Relaxed structures: Ti2Ge

In Ti2Ge, one Ti atom in 16 (5-fold site) was replaced by Mn, Zr or Hf. All runs used one cell of 24 atoms, in which the atoms and the lattice relaxed.

Ti2Ge (P4/nmm), relaxed in PBEsol:
{"group": "P4/nmm", "origin": 2, "cell": {"a": 3.65, "c": 7.121}, "sites": [["Ge", "2c", 0.25, 0.25, 0.2748], ["Ti", "2a", 0.25, 0.75, 0], ["Ti", "2c", 0.25, 0.25, 0.6417]]}

Ti2Ge (P4/nmm), relaxed in HSE06:
{"group": "P4/nmm", "origin": 2, "cell": {"a": 3.698, "c": 7.076}, "sites": [["Ge", "2c", 0.25, 0.25, 0.7244], ["Ti", "2a", 0.25, 0.75, 0], ["Ti", "2c", 0.25, 0.25, 0.3541]]}

Ti2Ge (P4/nmm), relaxed in HISS:
{"group": "P4/nmm", "origin": 2, "cell": {"a": 3.695, "c": 7.025}, "sites": [["Ge", "2c", 0.25, 0.25, 0.7238], ["Ti", "2a", 0.25, 0.75, 0], ["Ti", "2c", 0.25, 0.25, 0.3529]]}

Mn substituting for Ti (5-fold site) in Ti2Ge (P4/nmm), 1 in 16, spin-polarized, relaxed in PBEsol:
{"group": "I4mm", "cell": {"a": 7.286, "c": 14.189}, "sites": [["Ge", "2a", 0, 0, 0.3606], ["Ge", "2a", 0, 0, 0.8629], ["Ge", "4b", 0, 0.5, 0.362], ["Ge", "8c", 0.2472, 0.2472, 0.138], ["Mn", "2a", 0, 0, 0.1783], ["Ti", "2a", 0, 0, 0.6795], ["Ti", "4b", 0, 0.5, 0.1793], ["Ti", "8c", 0.2493, 0.2493, 0.821], ["Ti", "8d", 0, 0.2497, 0.9999], ["Ti", "8d", 0, 0.2505, 0.5]]}

Mn substituting for Ti (5-fold site) in Ti2Ge (P4/nmm), 1 in 16, spin-polarized, relaxed in HSE06 (doubtful):
{"group": "I4mm", "cell": {"a": 7.433, "c": 14.154}, "sites": [["Ge", "2a", 0, 0, 0.3601], ["Ge", "2a", 0, 0, 0.8634], ["Ge", "4b", 0, 0.5, 0.362], ["Ge", "8c", 0.2466, 0.2466, 0.6374], ["Mn", "2a", 0, 0, 0.1762], ["Ti", "2a", 0, 0, 0.6791], ["Ti", "4b", 0, 0.5, 0.1785], ["Ti", "8c", 0.2473, 0.2473, 0.8224], ["Ti", "8d", 0, 0.2455, 0.499], ["Ti", "8d", 0, 0.249, 0.0012]]}

Zr substituting for Ti (5-fold site) in Ti2Ge (P4/nmm), 1 in 16, relaxed in PBEsol:
{"group": "I4mm", "cell": {"a": 7.339, "c": 14.314}, "sites": [["Ge", "2a", 0, 0, 0.3673], ["Ge", "2a", 0, 0, 0.8628], ["Ge", "4b", 0, 0.5, 0.3623], ["Ge", "8c", 0.2453, 0.2453, 0.6365], ["Ti", "2a", 0, 0, 0.68], ["Ti", "4b", 0, 0.5, 0.1787], ["Ti", "8c", 0.2499, 0.2499, 0.8212], ["Ti", "8d", 0, 0.2506, 0.9993], ["Ti", "8d", 0, 0.2509, 0.4999], ["Zr", "2a", 0, 0, 0.1805]]}

Zr substituting for Ti (5-fold site) in Ti2Ge (P4/nmm), 1 in 16, relaxed in r2SCAN:
{"group": "I4mm", "cell": {"a": 7.43, "c": 14.341}, "sites": [["Ge", "2a", 0, 0, 0.3675], ["Ge", "2a", 0, 0, 0.8624], ["Ge", "4b", 0, 0.5, 0.3622], ["Ge", "8c", 0.2455, 0.2455, 0.6366], ["Ti", "2a", 0, 0, 0.6785], ["Ti", "4b", 0, 0.5, 0.1775], ["Ti", "8c", 0.2499, 0.2499, 0.8225], ["Ti", "8d", 0, 0.2506, 0.999], ["Ti", "8d", 0, 0.2509, 0.5], ["Zr", "2a", 0, 0, 0.1798]]}

Zr substituting for Ti (5-fold site) in Ti2Ge (P4/nmm), 1 in 16, relaxed in HSE06:
{"group": "I4mm", "cell": {"a": 7.431, "c": 14.25}, "sites": [["Ge", "2a", 0, 0, 0.3676], ["Ge", "2a", 0, 0, 0.862], ["Ge", "4b", 0, 0.5, 0.362], ["Ge", "8c", 0.2456, 0.2456, 0.6368], ["Ti", "2a", 0, 0, 0.6778], ["Ti", "4b", 0, 0.5, 0.1768], ["Ti", "8c", 0.2499, 0.2499, 0.8232], ["Ti", "8d", 0, 0.2504, 0.9987], ["Ti", "8d", 0, 0.2509, 0.5001], ["Zr", "2a", 0, 0, 0.1795]]}

Zr substituting for Ti (5-fold site) in Ti2Ge (P4/nmm), 1 in 16, relaxed in HISS:
{"group": "I4mm", "cell": {"a": 7.425, "c": 14.14}, "sites": [["Ge", "2a", 0, 0, 0.3677], ["Ge", "2a", 0, 0, 0.8616], ["Ge", "4b", 0, 0.5, 0.3616], ["Ge", "8c", 0.2455, 0.2455, 0.6371], ["Ti", "2a", 0, 0, 0.6769], ["Ti", "4b", 0, 0.5, 0.1759], ["Ti", "8c", 0.2499, 0.2499, 0.8241], ["Ti", "8d", 0, 0.2504, 0.9986], ["Ti", "8d", 0, 0.2508, 0.5001], ["Zr", "2a", 0, 0, 0.1791]]}

Hf substituting for Ti (5-fold site) in Ti2Ge (P4/nmm), 1 in 16, relaxed in PBEsol:
{"group": "I4mm", "cell": {"a": 7.332, "c": 14.294}, "sites": [["Ge", "2a", 0, 0, 0.3664], ["Ge", "2a", 0, 0, 0.8628], ["Ge", "4b", 0, 0.5, 0.3625], ["Ge", "8c", 0.2458, 0.2458, 0.6366], ["Hf", "2a", 0, 0, 0.1799], ["Ti", "2a", 0, 0, 0.6799], ["Ti", "4b", 0, 0.5, 0.179], ["Ti", "8c", 0.25, 0.25, 0.821], ["Ti", "8d", 0, 0.2503, 0.9996], ["Ti", "8d", 0, 0.2507, 0.4998]]}

Hf substituting for Ti (5-fold site) in Ti2Ge (P4/nmm), 1 in 16, relaxed in r2SCAN:
{"group": "I4mm", "cell": {"a": 7.423, "c": 14.318}, "sites": [["Ge", "2a", 0, 0, 0.3663], ["Ge", "2a", 0, 0, 0.8624], ["Ge", "4b", 0, 0.5, 0.3623], ["Ge", "8c", 0.2462, 0.2462, 0.6367], ["Hf", "2a", 0, 0, 0.1791], ["Ti", "2a", 0, 0, 0.6784], ["Ti", "4b", 0, 0.5, 0.1778], ["Ti", "8c", 0.2499, 0.2499, 0.8223], ["Ti", "8d", 0, 0.2503, 0.9994], ["Ti", "8d", 0, 0.2506, 0.4999]]}

Hf substituting for Ti (5-fold site) in Ti2Ge (P4/nmm), 1 in 16, relaxed in HSE06:
{"group": "I4mm", "cell": {"a": 7.427, "c": 14.232}, "sites": [["Ge", "2a", 0, 0, 0.3667], ["Ge", "2a", 0, 0, 0.8622], ["Ge", "4b", 0, 0.5, 0.3621], ["Ge", "8c", 0.2458, 0.2458, 0.6369], ["Hf", "2a", 0, 0, 0.1787], ["Ti", "2a", 0, 0, 0.6778], ["Ti", "4b", 0, 0.5, 0.177], ["Ti", "8c", 0.2497, 0.2497, 0.8231], ["Ti", "8d", 0, 0.2503, 0.9991], ["Ti", "8d", 0, 0.2507, 0.4999]]}

Hf substituting for Ti (5-fold site) in Ti2Ge (P4/nmm), 1 in 16, relaxed in HISS:
{"group": "I4mm", "cell": {"a": 7.42, "c": 14.122}, "sites": [["Ge", "2a", 0, 0, 0.3666], ["Ge", "2a", 0, 0, 0.8618], ["Ge", "4b", 0, 0.5, 0.3617], ["Ge", "8c", 0.2458, 0.2458, 0.6372], ["Hf", "2a", 0, 0, 0.1782], ["Ti", "2a", 0, 0, 0.6769], ["Ti", "4b", 0, 0.5, 0.1763], ["Ti", "8c", 0.2497, 0.2497, 0.8239], ["Ti", "8d", 0, 0.2504, 0.999], ["Ti", "8d", 0, 0.2506, 0.4999]]}
